Relaxed structures from a DFT study of interstitial Ru in AlN (P63mc)

They can include metastable forms and reference structures, such as a clean host or a free molecule. Learned potentials proposed many of the starting structures, and made any amorphous part.

A periodic cell (Al78N78Ru, charge -2), relaxed in r2SCAN:
157
Lattice="10.8748 2.6908 4.9791 6.2141 5.3816 -9.9581 -1.5535 8.0724 9.9581" pbc="T T T"
Al 7.802 6.492 -7.431
N 4.656 6.277 -5.561
N 10.86 6.272 -5.563
N 7.736 6.237 -5.521
Al 4.665 4.489 -4.986
Al 6.221 7.204 -4.959
Al 12.391 7.192 -4.97
Al 9.298 7.163 -4.897
N 9.316 9.002 -4.674
N 4.666 4.489 -3.067
N 7.777 4.458 -3.102
N 6.217 7.188 -3.059
N 12.421 7.173 -3.064
N 15.51 7.163 -3.066
N 13.983 9.861 -3.075
N 9.313 7.048 -2.965
N 10.979 9.932 -2.969
N 7.628 9.963 -2.886
Al 9.307 8.978 -2.72
Al 6.249 3.556 -2.563
Al 3.12 3.585 -2.493
Al 7.746 6.245 -2.471
Al 10.88 6.248 -2.46
Al 4.652 6.322 -2.541
Al 13.97 6.264 -2.482
Al 12.444 8.97 -2.452
Al 15.527 8.959 -2.49
Al 6.148 8.98 -2.436
N 1.5 0.898 -0.655
N 6.285 3.552 -0.693
N 4.648 6.348 -0.67
N 9.303 8.984 -0.662
N 7.729 6.266 -0.574
N 10.883 6.285 -0.562
N 13.984 6.272 -0.575
N 12.44 8.956 -0.556
N 4.64 11.673 -0.554
N 10.863 11.683 -0.564
N 13.931 11.67 -0.593
N 3.164 3.581 -0.542
N 6.176 8.977 -0.542
N 7.748 11.723 -0.534
Al 3.119 1.665 -0.173
Al 4.819 4.569 -0.224
Al 9.297 7.21 -0.072
Al 7.767 9.883 -0.052
Al 10.845 9.862 -0.061
Al 7.777 4.482 -0.003
Al 10.86 4.497 -0.016
Al 3.083 7.164 0.004
Al 6.196 7.19 0.017
Al 12.434 7.171 0.012
Al 4.635 9.875 0.03
Al 13.982 9.883 -0.012
Al 9.324 12.572 0.028
Al 12.403 12.564 0.015
Al 6.186 12.594 0.053
N 3.191 1.658 1.643
Al 3.338 3.585 1.612
N 1.491 4.467 1.629
N 4.896 4.576 1.612
N -0.072 1.761 1.839
N 9.298 7.197 1.847
N 7.792 4.486 1.891
N 10.85 4.487 1.867
N 3.102 7.141 1.901
N 6.199 7.187 1.91
N 12.437 7.168 1.921
N 4.645 9.878 1.924
N 7.76 9.889 1.877
N 10.859 9.87 1.86
N 13.969 9.893 1.877
N 6.198 12.628 1.939
N 9.332 12.561 1.92
N 12.405 12.565 1.915
N 15.468 12.58 1.952
Al 10.83 6.281 2.42
Al 12.414 8.996 2.435
Al 6.224 3.599 2.468
Al 9.312 3.587 2.487
Al 4.645 6.224 2.481
Al 7.76 6.288 2.466
Al 3.101 8.938 2.491
Al 6.217 8.979 2.47
Al 9.309 8.981 2.461
Al 10.859 11.649 2.493
Al 4.664 11.691 2.494
Al 7.748 11.691 2.474
Al 13.944 11.67 2.52
Al 9.311 14.369 2.489
Al 12.409 14.358 2.499
Al 1.62 6.108 2.579
Ru 2.232 3.571 3.438
N 10.824 6.257 4.291
N 12.419 8.993 4.313
N 6.193 3.602 4.372
N 9.291 3.576 4.373
N 4.665 6.28 4.386
N 7.764 6.277 4.377
N 3.109 8.965 4.391
N 6.228 8.971 4.371
N 9.33 8.961 4.375
N 4.648 11.649 4.393
N 7.771 11.648 4.382
N 10.869 11.642 4.399
N 13.955 11.662 4.416
N 12.4 14.355 4.399
N -0.138 3.607 4.512
N 1.496 6.408 4.489
Al 12.35 7.195 4.812
Al 4.67 9.854 4.939
Al 7.751 4.486 4.979
Al 10.84 4.488 4.955
Al 3.104 7.168 4.992
Al 6.213 7.177 4.964
Al 9.32 7.166 4.979
Al 10.884 9.846 5.004
Al 1.553 9.856 4.973
Al 7.78 9.86 4.967
Al 6.214 12.541 4.961
Al 9.317 12.552 4.979
Al 12.405 12.558 4.994
Al 13.953 15.252 4.996
Al 4.656 4.503 5.052
Al 1.417 4.649 5.206
N 4.679 9.847 6.827
N -0.049 7.204 6.899
N 3.106 7.163 6.887
N 6.223 7.194 6.867
N 9.326 7.159 6.881
N 10.915 9.814 6.907
N 1.555 9.865 6.89
N 7.789 9.858 6.87
N 9.345 12.527 6.882
N 12.424 12.542 6.892
Al -0.042 8.982 7.435
Al 3.142 8.95 7.412
Al 10.901 6.227 7.494
Al 1.517 6.349 7.538
Al 4.677 6.303 7.502
Al 7.766 6.28 7.466
Al 9.343 8.946 7.478
Al 6.233 8.97 7.455
Al 10.888 11.613 7.474
Al 7.778 11.652 7.455
N 3.163 8.944 9.28
N 6.217 8.969 9.359
N 9.292 8.983 9.383
N 7.769 11.664 9.356
N 10.856 11.691 9.373
Al 4.667 9.865 9.93
Al 9.241 7.194 10.006
Al 7.752 9.877 9.959
Al 10.821 9.916 9.985
N 4.662 9.876 11.835
N 7.748 9.87 11.861
Al 9.296 8.984 12.485

A periodic cell (Al78N78Ru, charge -1, atomic moments summing to 0.9 μB), relaxed in r2SCAN:
157
Lattice="10.8748 2.6908 4.9791 6.2141 5.3816 -9.9581 -1.5535 8.0724 9.9581" pbc="T T T"
Al 7.787 6.263 -7.495
N 4.678 6.275 -5.561
N 7.78 6.275 -5.592
N 10.863 6.275 -5.581
Al 4.66 4.483 -4.978
Al 6.236 7.191 -4.985
Al 12.407 7.188 -4.97
Al 9.319 7.141 -4.906
N 9.319 8.953 -4.709
N 4.65 4.472 -3.06
N 7.764 4.469 -3.102
N 6.22 7.175 -3.086
N 12.425 7.173 -3.064
N 15.526 7.177 -3.071
N 14.019 9.868 -3.063
N 9.318 7.048 -2.98
N 7.644 9.923 -2.952
N 10.993 9.924 -2.955
Al 9.318 8.968 -2.712
Al 3.104 3.564 -2.49
Al 6.233 3.564 -2.533
Al 7.75 6.249 -2.458
Al 4.656 6.299 -2.531
Al 10.886 6.251 -2.457
Al 13.975 6.277 -2.481
Al 15.564 8.974 -2.486
Al 6.164 8.963 -2.443
Al 12.473 8.965 -2.447
N 1.466 0.837 -0.684
N 4.642 6.31 -0.652
N 9.308 8.971 -0.667
N 6.237 3.564 -0.648
N 7.724 6.26 -0.565
N 10.88 6.28 -0.561
N 13.983 6.272 -0.572
N 12.455 8.948 -0.555
N 6.176 8.955 -0.552
N 4.627 11.64 -0.581
N 7.751 11.689 -0.562
N 10.884 11.666 -0.57
N 13.967 11.664 -0.59
N 3.106 3.512 -0.526
Al 3.102 1.546 -0.268
Al 4.743 4.539 -0.138
Al 9.295 7.196 -0.059
Al 10.856 9.848 -0.063
Al 7.768 9.857 -0.051
Al 7.756 4.474 0.014
Al 10.846 4.492 -0.014
Al 3.094 7.187 -0.012
Al 6.184 7.169 0.034
Al 12.431 7.165 0.017
Al 4.632 9.857 0.021
Al 13.994 9.875 -0.01
Al 6.173 12.531 0.01
Al 9.334 12.531 0.011
Al 3.11 3.297 1.467
N 3.109 1.485 1.585
N 1.537 4.483 1.703
N 4.673 4.483 1.712
N 0.026 1.793 1.883
N 7.73 4.465 1.91
N 10.826 4.481 1.871
N 6.164 7.146 1.925
N 3.1 7.217 1.868
N 9.287 7.175 1.862
N 12.43 7.156 1.93
N 4.645 9.865 1.917
N 7.758 9.852 1.872
N 10.862 9.852 1.857
N 13.98 9.878 1.876
N 6.185 12.527 1.904
N 9.332 12.524 1.904
N 12.413 12.56 1.903
N 15.497 12.554 1.907
Al 10.826 6.271 2.439
Al 12.42 8.988 2.432
Al 6.135 3.587 2.507
Al 9.283 3.579 2.494
Al 1.631 6.218 2.534
Al 4.572 6.22 2.542
Al 7.736 6.271 2.484
Al 3.095 8.969 2.496
Al 6.206 8.951 2.475
Al 9.311 8.963 2.462
Al 7.76 11.643 2.467
Al 10.871 11.635 2.48
Al 4.645 11.652 2.497
Al 13.958 11.664 2.492
Al 9.301 14.328 2.471
Al 12.398 14.352 2.494
Ru 3.081 4.229 3.404
N 10.839 6.262 4.326
N 12.427 9.002 4.316
N -0.051 3.6 4.406
N 6.249 3.597 4.413
N 9.319 3.581 4.391
N 7.78 6.283 4.393
N 3.101 8.975 4.402
N 6.244 8.997 4.374
N 9.336 8.967 4.374
N 4.655 11.662 4.395
N 7.775 11.663 4.374
N 10.874 11.65 4.386
N 13.96 11.667 4.384
N 12.405 14.352 4.395
N 1.492 6.365 4.457
N 4.715 6.367 4.463
Al 12.338 7.228 4.834
Al 4.676 9.859 4.949
Al 7.786 4.49 4.992
Al 10.865 4.483 4.961
Al 3.102 7.164 4.994
Al 6.255 7.221 4.998
Al 9.323 7.177 4.98
Al 1.547 9.859 4.982
Al 7.79 9.877 4.968
Al 10.884 9.864 4.989
Al 6.221 12.558 4.959
Al 9.326 12.556 4.972
Al 12.413 12.558 4.983
Al 13.96 15.245 4.985
Al 1.436 4.551 5.116
Al 4.759 4.55 5.108
N 4.683 9.854 6.84
N 3.107 7.147 6.885
N -0.048 7.175 6.878
N 6.252 7.205 6.896
N 9.354 7.167 6.88
N 1.544 9.841 6.911
N 10.912 9.84 6.89
N 7.792 9.871 6.87
N 9.34 12.536 6.877
N 12.421 12.564 6.886
Al 3.151 8.933 7.399
Al -0.07 8.95 7.408
Al 1.521 6.311 7.5
Al 4.694 6.309 7.499
Al 7.792 6.285 7.473
Al 10.948 6.282 7.479
Al 6.242 8.983 7.469
Al 9.345 8.962 7.466
Al 10.885 11.635 7.47
Al 7.772 11.663 7.457
N 3.181 8.906 9.268
N 6.216 8.975 9.368
N 9.297 8.976 9.369
N 7.751 11.662 9.358
N 10.852 11.686 9.376
Al 4.659 9.858 9.942
Al 6.209 7.179 9.963
Al 9.29 7.182 9.967
Al 7.754 9.872 9.961
Al 10.827 9.898 9.97
N 4.63 9.864 11.844
N 7.742 9.862 11.862
Al 9.293 8.959 12.458

A periodic cell (Al78N78Ru, charge +1, atomic moments summing to 0.9 μB), relaxed in r2SCAN:
157
Lattice="10.8748 2.6908 4.9791 6.2141 5.3816 -9.9581 -1.5535 8.0724 9.9581" pbc="T T T"
Al 7.767 6.26 -7.458
N 7.776 6.263 -5.568
N 10.874 6.269 -5.568
N 4.671 6.27 -5.546
Al 4.664 4.478 -4.957
Al 6.23 7.164 -4.967
Al 12.422 7.166 -4.958
N 9.324 8.917 -5.022
Al 9.326 7.116 -4.902
N 7.763 4.472 -3.082
N 6.227 7.179 -3.067
N 12.427 7.176 -3.057
N 15.535 7.177 -3.069
N 14 9.86 -3.062
N 4.653 4.476 -3.031
N 9.325 7.095 -2.999
N 7.703 9.897 -2.972
N 10.949 9.888 -2.964
Al 9.322 8.954 -2.596
Al 3.111 3.575 -2.457
Al 6.231 3.57 -2.503
Al 4.667 6.297 -2.507
Al 7.766 6.253 -2.463
Al 13.981 6.287 -2.473
Al 15.549 8.966 -2.473
Al 10.886 6.264 -2.448
Al 6.183 8.972 -2.45
Al 12.465 8.957 -2.428
N 1.517 0.862 -0.624
N 6.239 3.577 -0.604
N 4.669 6.317 -0.607
N 7.766 6.264 -0.573
N 10.898 6.266 -0.552
N 13.991 6.268 -0.564
N 6.201 8.985 -0.568
N 9.322 8.965 -0.623
N 4.651 11.66 -0.589
N 7.768 11.682 -0.565
N 10.884 11.663 -0.568
N 13.978 11.658 -0.59
N 12.45 8.95 -0.538
N 3.109 3.563 -0.425
Al 3.109 1.628 -0.108
Al 4.751 4.543 -0.079
Al 3.104 7.221 -0.055
Al 7.787 4.478 0.011
Al 10.874 4.472 0.004
Al 6.244 7.203 -0.021
Al 9.329 7.185 -0.023
Al 12.444 7.161 0.037
Al 4.651 9.878 0.01
Al 7.785 9.868 -0.025
Al 10.867 9.854 -0.024
Al 13.993 9.87 0.011
Al 6.196 12.536 0.016
Al 9.337 12.54 0.017
Al 12.431 12.56 0.007
Al 3.108 3.459 1.673
N 3.111 1.665 1.793
N 1.504 4.511 1.824
N 4.712 4.512 1.833
N 3.106 7.26 1.83
N 0.015 1.795 1.904
N 7.766 4.48 1.91
N 10.866 4.476 1.897
N 6.279 7.225 1.871
N 9.33 7.176 1.885
N 4.663 9.882 1.91
N 7.78 9.881 1.884
N 10.873 9.867 1.886
N 13.988 9.879 1.907
N 6.208 12.547 1.91
N 9.328 12.553 1.905
N 12.423 12.567 1.898
N 15.525 12.559 1.896
N 12.443 7.165 1.958
Al 1.467 6.403 2.374
Al 4.746 6.407 2.385
Al 6.22 3.581 2.517
Al 9.318 3.58 2.497
Al 7.794 6.278 2.483
Al 10.858 6.267 2.471
Al 3.102 9.016 2.491
Al 6.236 9.008 2.477
Al 9.32 8.97 2.468
Al 12.424 8.991 2.46
Al 4.658 11.668 2.503
Al 7.774 11.661 2.484
Al 10.876 11.66 2.476
Al 13.973 11.681 2.48
Al 9.331 14.333 2.501
Al 12.425 14.354 2.496
Ru 3.106 5.062 3.303
N -0.011 3.575 4.401
N 6.225 3.576 4.409
N 9.321 3.585 4.395
N 1.551 6.248 4.367
N 4.661 6.25 4.376
N 7.762 6.267 4.385
N 10.849 6.267 4.372
N 3.105 8.965 4.395
N 6.211 8.955 4.376
N 9.31 8.962 4.369
N 12.418 9.009 4.363
N 4.658 11.654 4.403
N 7.768 11.653 4.386
N 10.873 11.677 4.374
N 13.975 11.695 4.37
N 12.422 14.361 4.394
Al 12.34 7.234 4.889
Al 10.841 9.897 4.934
Al 7.776 4.475 4.995
Al 10.867 4.476 4.981
Al 3.106 7.191 5.004
Al 6.22 7.164 4.975
Al 9.303 7.173 4.976
Al 1.553 9.86 4.996
Al 4.669 9.86 4.973
Al 7.759 9.862 4.971
Al 6.218 12.546 4.98
Al 9.318 12.553 4.98
Al 12.421 12.572 4.976
Al 13.976 15.248 4.987
Al 1.495 4.423 5.129
Al 4.722 4.423 5.136
N 10.807 9.914 6.833
N -0.002 7.169 6.864
N 3.109 7.155 6.88
N 6.214 7.178 6.871
N 9.32 7.175 6.876
N 1.554 9.861 6.92
N 4.664 9.856 6.867
N 7.758 9.866 6.869
N 9.318 12.56 6.882
N 12.418 12.574 6.881
Al -0.026 8.95 7.447
Al 3.131 8.949 7.449
Al 1.541 6.293 7.507
Al 4.677 6.287 7.506
Al 7.764 6.275 7.471
Al 10.868 6.274 7.486
Al 6.216 8.967 7.465
Al 9.295 8.969 7.462
Al 7.767 11.659 7.464
Al 10.861 11.69 7.47
N 3.149 8.937 9.333
N 6.22 8.968 9.364
N 9.319 8.963 9.358
N 10.884 11.643 9.374
N 7.774 11.653 9.364
Al 9.311 7.171 9.959
Al 10.867 9.845 9.953
Al 4.673 9.86 9.96
Al 7.769 9.863 9.96
N 4.652 9.87 11.859
N 7.765 9.864 11.859
Al 9.317 8.966 12.449

A periodic cell (Al78N78Ru, charge +3, atomic moments summing to 0.9 μB), relaxed in r2SCAN:
157
Lattice="10.8748 2.6908 4.9791 6.2141 5.3816 -9.9581 -1.5535 8.0724 9.9581" pbc="T T T"
Al 7.752 6.252 -7.453
N 7.776 6.298 -5.561
N 10.867 6.306 -5.564
N 4.663 6.269 -5.532
Al 7.771 4.492 -4.968
Al 6.211 7.162 -4.953
Al 9.323 7.174 -4.958
Al 4.658 4.48 -4.936
Al 12.439 7.16 -4.948
N 7.767 4.495 -3.073
N 6.224 7.184 -3.054
N 9.328 7.197 -3.067
N 15.533 7.167 -3.055
N 13.99 9.859 -3.051
N 4.656 4.479 -3.003
N 12.437 7.173 -3.05
N 7.757 9.873 -3.008
N 10.904 9.864 -2.997
Al 6.239 3.58 -2.487
Al 4.672 6.298 -2.483
Al 7.783 6.282 -2.482
Al 10.876 6.298 -2.46
Al 13.986 6.275 -2.455
Al 15.539 8.955 -2.459
Al 3.116 3.57 -2.441
Al 6.194 8.974 -2.449
Al 9.327 8.971 -2.443
Al 12.46 8.95 -2.421
N 1.515 0.853 -0.612
N 6.243 3.578 -0.579
N 4.684 6.312 -0.561
N 7.795 6.274 -0.588
N 10.892 6.279 -0.558
N 6.217 8.993 -0.568
N 9.327 8.971 -0.555
N 4.651 11.648 -0.576
N 7.771 11.673 -0.56
N 10.887 11.651 -0.554
N 13.975 11.653 -0.575
N 13.986 6.271 -0.545
N 12.441 8.955 -0.529
N 3.11 3.562 -0.392
Al 3.107 1.61 -0.095
Al 4.755 4.533 -0.082
Al 7.799 4.485 0.01
Al 10.873 4.482 0.011
Al 3.109 7.181 -0.013
Al 6.279 7.212 -0.036
Al 9.341 7.177 0.019
Al 4.657 9.868 0.027
Al 7.778 9.879 0.021
Al 10.884 9.861 0.033
Al 13.988 9.867 0.033
Al 6.194 12.526 0.027
Al 9.34 12.534 0.03
Al 12.434 12.555 0.029
Al 12.439 7.166 0.052
Al 3.107 3.444 1.651
N 3.104 1.668 1.816
N 0.005 1.792 1.914
N 1.536 4.511 1.888
N 4.676 4.512 1.889
N 7.766 4.487 1.912
N 10.872 4.478 1.907
N 6.341 7.245 1.861
N 9.352 7.178 1.914
N 4.652 9.845 1.929
N 7.785 9.89 1.913
N 10.88 9.871 1.932
N 13.99 9.872 1.938
N 6.2 12.539 1.922
N 9.33 12.557 1.918
N 12.434 12.561 1.924
N 15.53 12.554 1.917
N 3.107 7.098 1.952
N 12.45 7.167 1.984
Al 1.347 6.397 2.362
Al 4.867 6.397 2.37
Al 6.247 3.566 2.527
Al 9.323 3.578 2.504
Al 7.829 6.275 2.502
Al 10.874 6.262 2.497
Al 3.101 8.981 2.533
Al 6.246 9.02 2.499
Al 9.323 8.973 2.494
Al 12.43 8.989 2.496
Al 4.65 11.654 2.518
Al 7.774 11.672 2.506
Al 10.879 11.672 2.502
Al 13.979 11.668 2.518
Al 9.338 14.336 2.504
Al 12.434 14.35 2.509
Ru 3.106 5.205 3.262
N -0.022 3.577 4.409
N 6.237 3.576 4.413
N 9.321 3.579 4.403
N 1.572 6.242 4.358
N 4.642 6.24 4.364
N 7.76 6.266 4.398
N 10.854 6.266 4.406
N 3.103 8.97 4.423
N 6.202 8.957 4.392
N 9.3 8.963 4.391
N 12.409 9.006 4.42
N 4.656 11.665 4.42
N 7.764 11.667 4.403
N 10.862 11.693 4.397
N 13.979 11.654 4.431
N 12.428 14.348 4.408
N 3.109 3.662 4.559
Al 12.342 7.227 4.896
Al 10.813 9.913 4.936
Al 7.791 4.475 5.01
Al 10.865 4.464 4.992
Al 6.239 7.181 4.993
Al 9.302 7.178 4.992
Al 1.547 9.872 5.019
Al 4.67 9.877 4.996
Al 7.754 9.874 4.986
Al 9.306 12.579 4.993
Al 12.422 12.562 4.999
Al 13.979 15.241 5.001
Al 1.449 4.439 5.11
Al 4.77 4.437 5.118
Al 3.108 7.23 5.053
N 10.749 9.941 6.837
N 0.009 7.152 6.866
N 3.113 7.155 6.904
N 6.205 7.165 6.878
N 9.32 7.177 6.891
N 1.555 9.857 6.94
N 4.661 9.863 6.887
N 7.734 9.872 6.881
N 12.427 12.541 6.906
N 9.301 12.59 6.892
Al 1.548 6.285 7.518
Al 4.674 6.277 7.524
Al 7.763 6.268 7.489
Al 10.842 6.254 7.503
Al -0.024 8.942 7.458
Al 3.132 8.956 7.474
Al 6.205 8.964 7.482
Al 9.256 8.97 7.474
Al 7.761 11.666 7.474
Al 10.838 11.714 7.485
N 3.15 8.934 9.354
N 6.223 8.959 9.378
N 9.322 8.959 9.367
N 10.885 11.648 9.386
N 7.779 11.653 9.374
Al 9.294 7.171 9.98
Al 4.68 9.852 9.971
Al 7.767 9.864 9.971
Al 10.844 9.864 9.964
N 4.657 9.872 11.869
N 7.769 9.864 11.868
Al 9.314 8.962 12.464

A periodic cell (Al32N32Ru, atomic moments summing to 1.8 μB), relaxed in r2SCAN:
65
Lattice="7.7677 2.6908 -4.9791 -1.5535 8.0724 -4.9791 7.7677 2.6908 4.9791" pbc="T T T"
N 7.711 9.867 -8.239
N 4.669 9.868 -8.041
Al 6.214 8.931 -7.495
Al 3.12 9.026 -7.44
Ru 8.591 8.711 -6.511
N 4.772 6.22 -5.583
N 3.126 9.045 -5.578
N 7.781 6.194 -5.463
N 6.22 8.973 -5.517
N 10.871 11.61 -5.536
Al 3.283 7.245 -5.221
Al 12.413 12.531 -4.951
Al 7.761 4.426 -4.902
Al 4.698 4.459 -4.938
Al 6.267 7.155 -4.932
Al 4.66 9.892 -4.937
Al 9.337 7.038 -4.773
Al 10.926 9.873 -4.831
N 9.354 8.947 -4.687
Al 7.694 9.98 -4.736
Al 1.717 6.379 -3.509
N 3.299 7.246 -3.3
N 1.579 4.465 -3.205
N 12.431 7.139 -3.066
N 13.969 9.831 -3.092
N 7.779 4.423 -3.016
N 10.888 4.418 -3.037
N 4.673 4.475 -3.041
N 6.247 7.156 -3.044
N 4.653 9.874 -3.048
N 9.345 7.045 -2.868
N 7.69 9.923 -2.853
N 10.97 9.906 -2.88
Al 9.337 8.948 -2.694
Al 3.096 3.61 -2.462
Al 4.67 6.274 -2.491
Al 3.122 8.917 -2.475
Al 12.492 8.914 -2.469
Al 9.344 3.5 -2.429
Al 0.016 3.649 -2.424
Al 6.223 3.568 -2.442
Al 7.75 6.204 -2.438
Al 10.934 6.196 -2.43
Al 6.161 8.938 -2.45
N 1.558 0.932 -0.556
N 10.945 6.229 -0.558
N 13.993 6.235 -0.555
N 4.627 6.265 -0.581
N 7.72 6.256 -0.572
N 6.153 8.918 -0.586
N 3.1 3.564 -0.547
N 6.213 3.596 -0.548
N 9.294 3.626 -0.503
N 9.37 8.972 -0.475
Al 7.682 9.884 -0.181
Al 9.332 7.064 -0.147
Al 3.116 1.772 0.046
Al 4.646 4.471 0.02
Al 10.884 4.459 0.044
Al 6.192 7.149 0.015
Al 7.74 4.508 0.065
N 10.875 4.493 1.932
N 7.755 4.527 1.955
Al 6.23 3.584 2.529
Al 9.306 3.665 2.56

A periodic cell (Al78N78Ru, atomic moments summing to 1.7 μB), relaxed in r2SCAN:
157
Lattice="10.8748 2.6908 4.9791 6.2141 5.3816 -9.9581 -1.5535 8.0724 9.9581" pbc="T T T"
Al 7.761 6.332 -7.433
N 4.668 6.279 -5.556
N 10.867 6.266 -5.552
N 7.744 6.196 -5.515
Al 4.667 4.486 -4.968
Al 6.236 7.175 -4.97
Al 12.407 7.185 -4.963
Al 9.317 7.056 -4.82
N 9.35 8.974 -4.725
N 7.782 4.458 -3.08
N 6.233 7.197 -3.076
N 12.428 7.174 -3.057
N 15.524 7.166 -3.066
N 13.989 9.86 -3.076
N 4.675 4.493 -3.041
N 10.974 9.926 -2.959
N 9.326 7.054 -2.94
N 7.666 9.945 -2.917
Al 9.324 8.97 -2.671
Al 3.122 3.596 -2.483
Al 6.253 3.554 -2.538
Al 7.748 6.242 -2.451
Al 4.664 6.329 -2.539
Al 13.98 6.27 -2.475
Al 15.528 8.957 -2.486
Al 10.901 6.243 -2.434
Al 6.174 8.978 -2.429
Al 12.455 8.965 -2.439
N 6.291 3.556 -0.662
N 4.669 6.36 -0.661
N 9.313 8.982 -0.651
N 1.515 0.887 -0.63
N 7.739 6.265 -0.561
N 13.989 6.277 -0.564
N 4.647 11.664 -0.576
N 10.877 11.687 -0.556
N 13.977 11.668 -0.597
N 3.147 3.615 -0.503
N 10.895 6.277 -0.543
N 6.193 8.986 -0.547
N 12.447 8.958 -0.547
N 7.76 11.711 -0.537
Al 4.85 4.593 -0.212
Al 3.1 1.68 -0.119
Al 9.311 7.202 -0.053
Al 7.802 4.476 0.005
Al 10.878 4.484 0.001
Al 3.101 7.186 -0.011
Al 6.216 7.206 0.022
Al 12.441 7.173 0.03
Al 4.644 9.877 0.026
Al 7.778 9.881 -0.033
Al 10.856 9.866 -0.046
Al 13.989 9.881 -0.005
Al 6.188 12.566 0.034
Al 9.331 12.567 0.032
Al 12.432 12.565 0.014
Al 3.267 3.706 1.468
N 1.489 4.498 1.704
N 4.845 4.583 1.666
N 3.111 1.784 1.758
N -0.038 1.767 1.864
N 7.791 4.482 1.898
N 10.863 4.481 1.887
N 3.107 7.152 1.893
N 6.213 7.194 1.912
N 9.307 7.193 1.863
N 12.438 7.176 1.946
N 4.651 9.871 1.92
N 7.768 9.886 1.885
N 10.86 9.882 1.869
N 13.979 9.893 1.883
N 6.199 12.587 1.927
N 9.317 12.586 1.922
N 12.42 12.569 1.911
N 15.514 12.562 1.904
Al 10.838 6.275 2.436
Al 12.417 9.009 2.443
Al 6.226 3.605 2.473
Al 9.32 3.578 2.489
Al 1.573 6.221 2.508
Al 4.669 6.269 2.483
Al 7.768 6.284 2.471
Al 3.104 8.952 2.495
Al 6.222 8.984 2.481
Al 9.315 8.981 2.465
Al 4.654 11.666 2.505
Al 7.761 11.675 2.487
Al 10.864 11.668 2.486
Al 13.968 11.677 2.499
Al 9.301 14.387 2.503
Al 12.415 14.36 2.499
Ru 2.364 3.347 3.443
N 10.823 6.255 4.323
N 12.421 9.011 4.333
N -0.001 3.601 4.393
N 6.194 3.597 4.378
N 9.302 3.574 4.38
N 1.524 6.329 4.419
N 4.661 6.268 4.386
N 7.757 6.271 4.378
N 3.104 8.956 4.397
N 6.224 8.967 4.38
N 9.329 8.963 4.375
N 4.646 11.636 4.406
N 7.776 11.643 4.39
N 10.875 11.656 4.389
N 13.97 11.673 4.399
N 12.409 14.358 4.399
Al 12.311 7.23 4.818
Al 7.76 4.479 4.977
Al 10.845 4.474 4.958
Al 3.106 7.163 4.988
Al 6.213 7.177 4.971
Al 9.298 7.172 4.963
Al 4.665 9.842 4.96
Al 1.561 9.864 4.989
Al 7.778 9.856 4.973
Al 10.871 9.872 4.981
Al 6.212 12.504 4.989
Al 9.328 12.543 4.985
Al 12.416 12.563 4.988
Al 13.965 15.245 4.991
Al 4.71 4.518 5.096
Al 1.461 4.621 5.194
N -0.019 7.193 6.884
N 3.105 7.166 6.888
N 6.22 7.191 6.872
N 9.31 7.168 6.864
N 4.672 9.844 6.853
N 10.894 9.845 6.884
N 1.559 9.875 6.912
N 7.782 9.861 6.874
N 9.345 12.535 6.887
N 12.431 12.55 6.89
Al 10.857 6.25 7.421
Al -0.026 8.973 7.445
Al 3.132 8.955 7.444
Al 1.533 6.335 7.54
Al 4.678 6.308 7.514
Al 7.759 6.276 7.461
Al 6.232 8.969 7.464
Al 9.331 8.96 7.464
Al 10.889 11.637 7.475
Al 7.786 11.652 7.468
N 3.137 8.959 9.332
N 6.223 8.969 9.366
N 9.321 8.973 9.367
N 7.788 11.655 9.365
N 10.88 11.676 9.377
Al 4.675 9.863 9.95
Al 9.308 7.183 9.959
Al 7.77 9.865 9.96
Al 10.854 9.895 9.967
N 4.651 9.882 11.851
N 7.761 9.861 11.859
Al 9.314 8.971 12.459

A periodic cell (Al32N32Ru, atomic moments summing to 1.7 μB), relaxed in r2SCAN:
65
Lattice="7.7677 2.6908 -4.9791 -1.5535 8.0724 -4.9791 7.7677 2.6908 4.9791" pbc="T T T"
N 4.679 9.861 -8.059
N 7.755 9.857 -8.077
Al 6.223 8.968 -7.461
N 7.711 6.294 -5.659
N 9.33 9.071 -5.658
N 4.677 6.266 -5.569
N 3.184 8.938 -5.609
N 6.241 8.977 -5.564
N 10.924 11.651 -5.544
Al 9.244 7.306 -5.146
Al 7.759 4.493 -5.017
Al 3.139 7.16 -4.985
Al 6.213 7.184 -4.971
Al 4.694 9.862 -4.967
Al 7.777 9.88 -4.957
Al 10.887 9.86 -4.973
Al 12.465 12.562 -4.97
Al 4.728 4.504 -4.923
Ru 9.522 5.586 -3.56
N 8.907 7.498 -3.26
N 7.674 4.45 -3.059
N 1.557 4.497 -3.094
N 4.677 4.473 -3.054
N 3.142 7.126 -3.101
N 6.12 7.189 -3.07
N 12.526 7.185 -3.058
N 4.703 9.867 -3.074
N 10.885 9.857 -3.082
N 13.961 9.888 -3.088
N 7.742 9.954 -3.079
Al 1.562 6.306 -2.552
Al 3.115 3.595 -2.52
Al 6.191 3.556 -2.451
Al 4.646 6.244 -2.464
Al 3.23 8.875 -2.461
Al 6.248 8.979 -2.495
Al 12.442 8.972 -2.478
Al 9.285 9.063 -2.485
Al 10.914 11.646 -2.512
Al 9.345 3.521 -2.414
Al 7.643 6.358 -2.41
Al 11.221 6.146 -2.29
N 1.573 0.886 -0.617
N 3.131 3.621 -0.631
N 6.222 3.581 -0.561
N 9.339 3.6 -0.555
N 4.667 6.272 -0.57
N 13.997 6.266 -0.607
N 6.233 8.97 -0.599
N 9.339 8.978 -0.589
N 7.754 6.301 -0.546
N 10.95 6.27 -0.482
Al 3.199 1.743 -0.104
Al 4.663 4.481 0.019
Al 7.775 4.495 -0.005
Al 10.912 4.454 0.037
Al 6.197 7.197 0.019
Al 9.342 7.18 -0.019
Al 7.773 9.872 -0.01
N 3.289 1.578 1.891
N 7.795 4.514 1.88
N 10.906 4.48 1.923
Al 7.75 6.3 2.435
Al 6.299 3.585 2.48
Al 9.328 3.631 2.479
